Ga3Al2N2Sb3 (Cm)

Ga3Al2N2Sb3 was built from Ga3Al2As2Sb3 (Cm; itself made from GaSb by substitution) by replacing As by N.

Structure relaxed by PBEsol in the program VASP. Relaxed separately: the machine-learned potential PET-OMat-S.

Computing times, on virtual CPUs of a shared server
Method | k-points | One run
PBEsol (VASP) | 7×6×7 | 4.5 min on 2 CPUs
PET-OMat-S | n/a | under 1 s on 1 CPU
One run is the wall time to compute the 10-atom cell from scratch, at fixed geometry with those k-points, plus any analysis of its bands, orbitals and charges, which differs between methods.

The density of states is a broadened average over interpolated bands, and can be 20% or more from the value at the Fermi level itself.

The crystal is monoclinic (Cm). Its primitive cell in POSCAR format:
Ga3Al2N2Sb3
1.0
0 3.7232 0
-1.5173 0 5.3552
8.419 -1.8616 5.2689
Al Ga N Sb
2 3 2 3
Direct
0.0036 0.8978 0.0072
0.6004 0.4929 0.2009
0.1967 0.7297 0.3935
0.7709 0.2815 0.5417
0.429 0.6158 0.858
0.5124 0.7451 0.0248
0.6877 0.5666 0.3755
0.0974 0.1569 0.1949
0.3011 0.9359 0.6022
0.9007 0.3277 0.8014

Property | PBEsol | PET-OMat-S
Formation energy (eV/atom) | −0.178 | −0.151
Volume per atom (Å³) | 19.76 | 20.51
Bulk modulus (GPa) | n/a | 71
Density of states at E_F (states/eV per atom) | 0.18 | n/a

It has no band gap in PBEsol.

At 0 K, PET-OMat-S finds no imaginary vibration in a supercell of 80 atoms.